Relaxed structures: HfTaIn4

Biaxial strain was applied to HfTaIn4 in the (001) plane. Positive strain is tensile. The atoms and the rest of the lattice relaxed, so that the only stress is the imposed one.

HfTaIn4 (P4/mmm), relaxed in BLYP (VASP):
{"group": "P4/mmm", "cell": {"a": 4.414, "c": 7.458}, "sites": [["Hf", "1c", 0.5, 0.5, 0], ["In", "4i", 0, 0.5, 0.3026], ["Ta", "1a", 0, 0, 0]]}

HfTaIn4 (P4/mmm), relaxed in r2SCAN-L (VASP):
{"group": "P4/mmm", "cell": {"a": 4.305, "c": 7.322}, "sites": [["Hf", "1c", 0.5, 0.5, 0], ["In", "4i", 0, 0.5, 0.3035], ["Ta", "1a", 0, 0, 0]]}

HfTaIn4 (P4/mmm), relaxed in HISS+SOC (our DFT code):
{"group": "P4/mmm", "cell": {"a": 4.263, "c": 7.3}, "sites": [["Hf", "1c", 0.5, 0.5, 0], ["In", "4i", 0, 0.5, 0.3043], ["Ta", "1a", 0, 0, 0]]}

HfTaIn4 (P4/mmm), relaxed in rev-vdW-DF2 (CP2K):
{"group": "P4/mmm", "cell": {"a": 4.298, "c": 7.346}, "sites": [["Hf", "1c", 0.5, 0.5, 0], ["In", "4i", 0, 0.5, 0.3039], ["Ta", "1a", 0, 0, 0]]}

HfTaIn4 (P4/mmm), -2% biaxial strain in the (001) plane, relaxed in r2SCAN (our DFT code):
{"group": "P4/mmm", "cell": {"a": 4.194, "c": 7.379}, "sites": [["Hf", "1c", 0.5, 0.5, 0], ["In", "4i", 0, 0.5, 0.3055], ["Ta", "1a", 0, 0, 0]]}

HfTaIn4 (P4/mmm), -2% biaxial strain in the (001) plane, relaxed in PBEsol (our DFT code):
{"group": "P4/mmm", "cell": {"a": 4.16, "c": 7.326}, "sites": [["Hf", "1c", 0.5, 0.5, 0], ["In", "4i", 0, 0.5, 0.3057], ["Ta", "1a", 0, 0, 0]]}

HfTaIn4 (P4/mmm), -2% biaxial strain in the (001) plane, relaxed in r2SCAN-L (VASP):
{"group": "P4/mmm", "cell": {"a": 4.218, "c": 7.4}, "sites": [["Hf", "1c", 0.5, 0.5, 0], ["In", "4i", 0, 0.5, 0.3051], ["Ta", "1a", 0, 0, 0]]}

HfTaIn4 (P4/mmm), -2% biaxial strain in the (001) plane, relaxed in HSE06 (our DFT code):
{"group": "P4/mmm", "cell": {"a": 4.192, "c": 7.399}, "sites": [["Hf", "1c", 0.5, 0.5, 0], ["In", "4i", 0, 0.5, 0.3053], ["Ta", "1a", 0, 0, 0]]}

HfTaIn4 (P4/mmm), -2% biaxial strain in the (001) plane, relaxed in HISS+SOC (our DFT code):
{"group": "P4/mmm", "cell": {"a": 4.178, "c": 7.361}, "sites": [["Hf", "1c", 0.5, 0.5, 0], ["In", "4i", 0, 0.5, 0.3055], ["Ta", "1a", 0, 0, 0]]}

HfTaIn4 (P4/mmm), -2% biaxial strain in the (001) plane, relaxed in rev-vdW-DF2 (CP2K):
{"group": "P4/mmm", "cell": {"a": 4.211, "c": 7.419}, "sites": [["Hf", "1c", 0.5, 0.5, 0], ["In", "4i", 0, 0.5, 0.3054], ["Ta", "1a", 0, 0, 0]]}

HfTaIn4 (P4/mmm), -1% biaxial strain in the (001) plane, relaxed in r2SCAN (our DFT code):
{"group": "P4/mmm", "cell": {"a": 4.236, "c": 7.345}, "sites": [["Hf", "1c", 0.5, 0.5, 0], ["In", "4i", 0, 0.5, 0.3047], ["Ta", "1a", 0, 0, 0]]}

HfTaIn4 (P4/mmm), -1% biaxial strain in the (001) plane, relaxed in PBEsol (our DFT code):
{"group": "P4/mmm", "cell": {"a": 4.203, "c": 7.291}, "sites": [["Hf", "1c", 0.5, 0.5, 0], ["In", "4i", 0, 0.5, 0.3048], ["Ta", "1a", 0, 0, 0]]}

HfTaIn4 (P4/mmm), -1% biaxial strain in the (001) plane, relaxed in r2SCAN-L (VASP):
{"group": "P4/mmm", "cell": {"a": 4.261, "c": 7.364}, "sites": [["Hf", "1c", 0.5, 0.5, 0], ["In", "4i", 0, 0.5, 0.3043], ["Ta", "1a", 0, 0, 0]]}

HfTaIn4 (P4/mmm), -1% biaxial strain in the (001) plane, relaxed in HSE06 (our DFT code):
{"group": "P4/mmm", "cell": {"a": 4.234, "c": 7.364}, "sites": [["Hf", "1c", 0.5, 0.5, 0], ["In", "4i", 0, 0.5, 0.3048], ["Ta", "1a", 0, 0, 0]]}

HfTaIn4 (P4/mmm), -1% biaxial strain in the (001) plane, relaxed in HISS+SOC (our DFT code):
{"group": "P4/mmm", "cell": {"a": 4.221, "c": 7.331}, "sites": [["Hf", "1c", 0.5, 0.5, 0], ["In", "4i", 0, 0.5, 0.3049], ["Ta", "1a", 0, 0, 0]]}

HfTaIn4 (P4/mmm), -1% biaxial strain in the (001) plane, relaxed in rev-vdW-DF2 (CP2K):
{"group": "P4/mmm", "cell": {"a": 4.254, "c": 7.383}, "sites": [["Hf", "1c", 0.5, 0.5, 0], ["In", "4i", 0, 0.5, 0.3047], ["Ta", "1a", 0, 0, 0]]}

HfTaIn4 (P4/mmm), +1% biaxial strain in the (001) plane, relaxed in r2SCAN (our DFT code):
{"group": "P4/mmm", "cell": {"a": 4.322, "c": 7.27}, "sites": [["Hf", "1c", 0.5, 0.5, 0], ["In", "4i", 0, 0.5, 0.3032], ["Ta", "1a", 0, 0, 0]]}

HfTaIn4 (P4/mmm), +1% biaxial strain in the (001) plane, relaxed in PBEsol (our DFT code):
{"group": "P4/mmm", "cell": {"a": 4.288, "c": 7.216}, "sites": [["Hf", "1c", 0.5, 0.5, 0], ["In", "4i", 0, 0.5, 0.3032], ["Ta", "1a", 0, 0, 0]]}

HfTaIn4 (P4/mmm), +1% biaxial strain in the (001) plane, relaxed in r2SCAN-L (VASP):
{"group": "P4/mmm", "cell": {"a": 4.347, "c": 7.281}, "sites": [["Hf", "1c", 0.5, 0.5, 0], ["In", "4i", 0, 0.5, 0.3027], ["Ta", "1a", 0, 0, 0]]}

HfTaIn4 (P4/mmm), +1% biaxial strain in the (001) plane, relaxed in HSE06 (our DFT code):
{"group": "P4/mmm", "cell": {"a": 4.32, "c": 7.292}, "sites": [["Hf", "1c", 0.5, 0.5, 0], ["In", "4i", 0, 0.5, 0.3036], ["Ta", "1a", 0, 0, 0]]}

HfTaIn4 (P4/mmm), +1% biaxial strain in the (001) plane, relaxed in HISS+SOC (our DFT code):
{"group": "P4/mmm", "cell": {"a": 4.306, "c": 7.266}, "sites": [["Hf", "1c", 0.5, 0.5, 0], ["In", "4i", 0, 0.5, 0.3037], ["Ta", "1a", 0, 0, 0]]}

HfTaIn4 (P4/mmm), +1% biaxial strain in the (001) plane, relaxed in rev-vdW-DF2 (CP2K):
{"group": "P4/mmm", "cell": {"a": 4.34, "c": 7.307}, "sites": [["Hf", "1c", 0.5, 0.5, 0], ["In", "4i", 0, 0.5, 0.3031], ["Ta", "1a", 0, 0, 0]]}

HfTaIn4 (P4/mmm), +2% biaxial strain in the (001) plane, relaxed in r2SCAN (our DFT code):
{"group": "P4/mmm", "cell": {"a": 4.365, "c": 7.23}, "sites": [["Hf", "1c", 0.5, 0.5, 0], ["In", "4i", 0, 0.5, 0.3024], ["Ta", "1a", 0, 0, 0]]}

HfTaIn4 (P4/mmm), +2% biaxial strain in the (001) plane, relaxed in PBEsol (our DFT code):
{"group": "P4/mmm", "cell": {"a": 4.33, "c": 7.176}, "sites": [["Hf", "1c", 0.5, 0.5, 0], ["In", "4i", 0, 0.5, 0.3023], ["Ta", "1a", 0, 0, 0]]}

HfTaIn4 (P4/mmm), +2% biaxial strain in the (001) plane, relaxed in BLYP (VASP):
{"group": "P4/mmm", "cell": {"a": 4.503, "c": 7.373}, "sites": [["Hf", "1c", 0.5, 0.5, 0], ["In", "4i", 0, 0.5, 0.3006], ["Ta", "1a", 0, 0, 0]]}

HfTaIn4 (P4/mmm), +2% biaxial strain in the (001) plane, relaxed in r2SCAN-L (VASP):
{"group": "P4/mmm", "cell": {"a": 4.39, "c": 7.239}, "sites": [["Hf", "1c", 0.5, 0.5, 0], ["In", "4i", 0, 0.5, 0.3018], ["Ta", "1a", 0, 0, 0]]}

HfTaIn4 (P4/mmm), +2% biaxial strain in the (001) plane, relaxed in HSE06 (our DFT code):
{"group": "P4/mmm", "cell": {"a": 4.363, "c": 7.249}, "sites": [["Hf", "1c", 0.5, 0.5, 0], ["In", "4i", 0, 0.5, 0.3029], ["Ta", "1a", 0, 0, 0]]}

HfTaIn4 (P4/mmm), +2% biaxial strain in the (001) plane, relaxed in HISS+SOC (our DFT code):
{"group": "P4/mmm", "cell": {"a": 4.349, "c": 7.221}, "sites": [["Hf", "1c", 0.5, 0.5, 0], ["In", "4i", 0, 0.5, 0.3032], ["Ta", "1a", 0, 0, 0]]}

HfTaIn4 (P4/mmm), +2% biaxial strain in the (001) plane, relaxed in rev-vdW-DF2 (CP2K):
{"group": "P4/mmm", "cell": {"a": 4.383, "c": 7.267}, "sites": [["Hf", "1c", 0.5, 0.5, 0], ["In", "4i", 0, 0.5, 0.3022], ["Ta", "1a", 0, 0, 0]]}

HfTaIn4 (P4/mmm), +2% biaxial strain in the (001) plane, other dimensions held, relaxed in r2SCAN (our DFT code):
{"group": "P4/mmm", "cell": {"a": 4.365, "c": 7.309}, "sites": [["Hf", "1c", 0.5, 0.5, 0], ["In", "4i", 0, 0.5, 0.3024], ["Ta", "1a", 0, 0, 0]]}

HfTaIn4 (P4/mmm), +2% biaxial strain in the (001) plane, other dimensions held, relaxed in PBEsol (our DFT code):
{"group": "P4/mmm", "cell": {"a": 4.33, "c": 7.254}, "sites": [["Hf", "1c", 0.5, 0.5, 0], ["In", "4i", 0, 0.5, 0.3024], ["Ta", "1a", 0, 0, 0]]}

HfTaIn4 (P4/mmm), +2% biaxial strain in the (001) plane, other dimensions held, relaxed in r2SCAN-L (VASP):
{"group": "P4/mmm", "cell": {"a": 4.39, "c": 7.324}, "sites": [["Hf", "1c", 0.5, 0.5, 0], ["In", "4i", 0, 0.5, 0.3018], ["Ta", "1a", 0, 0, 0]]}

HfTaIn4 (P4/mmm), +2% biaxial strain in the (001) plane, other dimensions held, relaxed in HSE06 (our DFT code):
{"group": "P4/mmm", "cell": {"a": 4.363, "c": 7.331}, "sites": [["Hf", "1c", 0.5, 0.5, 0], ["In", "4i", 0, 0.5, 0.303], ["Ta", "1a", 0, 0, 0]]}

HfTaIn4 (P4/mmm), +2% biaxial strain in the (001) plane, other dimensions held, relaxed in HISS+SOC (our DFT code):
{"group": "P4/mmm", "cell": {"a": 4.349, "c": 7.299}, "sites": [["Hf", "1c", 0.5, 0.5, 0], ["In", "4i", 0, 0.5, 0.3032], ["Ta", "1a", 0, 0, 0]]}

HfTaIn4 (P4/mmm), +2% biaxial strain in the (001) plane, other dimensions held, relaxed in rev-vdW-DF2 (CP2K):
{"group": "P4/mmm", "cell": {"a": 4.383, "c": 7.346}, "sites": [["Hf", "1c", 0.5, 0.5, 0], ["In", "4i", 0, 0.5, 0.3022], ["Ta", "1a", 0, 0, 0]]}
